Computed properties of Ta3RhFe2Al3 (P-62m)

This crystal was built from Hf3RhCo2Al3 (P-62m) by replacing Co by Fe, then replacing Hf by Ta.

Method
We optimised the atoms and lattice with plane-wave r2SCAN in our DFT code, keeping the symmetry. We then ran LDA+SOC (VASP) on the result. For comparison we relaxed it with the hybrid HSE06 (our DFT code) and PBEsol (our DFT code).

Computing times, on virtual CPUs of a shared AMD EPYC server
Method | k-points | One run
r2SCAN (our DFT code) | 6×6×10 | 90 s on 1 CPU
PBEsol (our DFT code) | 6×6×10 | 35 s on 1 CPU
LDA+SOC (VASP) | 6×6×10 | not given
r2SCAN+rVV10 (VASP) | 6×6×10 | not given
HSE06 (our DFT code) | 6×6×10 | 2.1 min on 6 CPUs
One run is the wall time to compute the 9-atom cell from scratch, at fixed geometry with those k-points, plus any analysis of its bands, orbitals and charges, which differs between methods.

The properties listed below are for a state with no moment on Fe. HSE06 tends to make a metal's bands too wide and its moments too large, so a GGA is often nearer to measurement. The density of states is a broadened average over interpolated bands, and can be 20% or more from the value at the Fermi level itself. A review of the runs doubts the density of states from r2SCAN (our DFT code), PBEsol (our DFT code), LDA+SOC (VASP) and r2SCAN+rVV10 (VASP), as the average over energy may be far from the value at the Fermi level itself, and can even change the other way.

Structure
data_Ta3RhFe2Al3
_symmetry_space_group_name_H-M 'P-62m'
_symmetry_Int_Tables_number 189
_cell_length_a 7.035
_cell_length_b 7.035
_cell_length_c 3.058
_cell_angle_alpha 90
_cell_angle_beta 90
_cell_angle_gamma 120
loop_
_atom_site_label
_atom_site_fract_x
_atom_site_fract_y
_atom_site_fract_z
Al1 0 0.2759 0.5
Fe1 0.3333 0.6667 0.5
Rh1 0 0 0
Ta1 0 0.6013 0

Properties
Property | r2SCAN | HSE06 | PBEsol | LDA+SOC
Formation energy (eV/atom) | −0.319 | −0.216 | −0.402 | n/a
Volume per atom (Å³) | 14.56 | 14.51 | 14.38 | n/a
Bulk modulus (GPa) | 208 | n/a | 207 | n/a
Density of states at E_F (states/eV per atom) | 0.54 | 0.26 | 0.66 | 0.68
Shear modulus (GPa) | 85 | n/a | 78 | n/a
Debye temperature from elasticity (K) | 387 | n/a | 369 | n/a
Highest phonon at Γ (cm⁻¹) | n/a | 396 | 391 | n/a

It has no band gap in r2SCAN, and the states at the Fermi level are mainly Fe d and Ta d. It has none in HSE06 either.

Stability
At 0 K, PBEsol finds no imaginary vibration at the zone centre.